Crystal record: Ru3Ni3GeSi5 (P4mm)

This crystal was built from Pd3Ni3GeSi5 (Pmm2; itself made from NiSi by substitution) by replacing Pd by Ru.

The geometry is from r2SCAN (our DFT code, 500 eV cutoff) under symmetry constraints. Values from the hybrid HSE06 (our DFT code) and PBEsol (our DFT code) follow a separate relaxation.

Computing times, on virtual CPUs of a shared AMD EPYC server
Method | k-points | One run
r2SCAN (our DFT code) | 10×10×2 | 69 s on 1 CPU
PBEsol (our DFT code) | 10×10×2 | 39 s on 1 CPU
r2SCAN-L (VASP) | 10×10×2 | not given
SCAN (VASP) | 10×10×2 | not given
HSEsol (our DFT code) | 10×10×2 | 56 s on 6 CPUs
HSE06 (our DFT code) | 10×10×2 | 58 s on 6 CPUs
One run is the wall time to compute the 12-atom cell from scratch, at fixed geometry with those k-points, plus any analysis of its bands, orbitals and charges, which differs between methods.

r2SCAN: This metal's shear constants change too much with the k-mesh or smearing to give. The properties listed below are for a state with no moment on Ni. HSE06 tends to make a metal's bands too wide and its moments too large, so a GGA is often nearer to measurement. The density of states is a broadened average over interpolated bands, and can be 20% or more from the value at the Fermi level itself.

The crystal is tetragonal (P4mm). Its primitive cell in fractional coordinates:
a, b, c = 3.128, 3.128, 15.31 Å; α, β, γ = 90°, 90°, 90°
Si 0 0 0.0585
Si 0.5 0.5 0.2687
Si 0 0 0.3647
Si 0.5 0.5 0.6239
Si 0.5 0.5 0.9625
Ni 0 0 0.2114
Ni 0.5 0.5 0.1158
Ni 0.5 0.5 0.7804
Ge 0 0 0.7273
Ru 0 0 0.5614
Ru 0.5 0.5 0.4266
Ru 0 0 0.8987

At 0 K, PBEsol finds no imaginary vibration at the zone centre, though the machine-learned potential PET-OMat-S finds a vibration that is very soft or unstable.

Property | Method and value
Formation energy (eV/atom) | r2SCAN gives −0.395, HSE06 gives −0.509, PBEsol gives −0.487
Volume per atom (Å³) | r2SCAN gives 12.48, HSE06 gives 12.37, PBEsol gives 12.39
Bulk modulus (GPa) | r2SCAN gives 200, HSE06 gives 207, PBEsol gives 207
Density of states within 0.4 eV of E_F (states/eV per atom) | r2SCAN gives 0.41, HSE06 gives 0.29, PBEsol gives 0.45

It has no band gap in r2SCAN, and the states at the Fermi level are mainly Ru d. It has none in HSEsol or HSE06 either.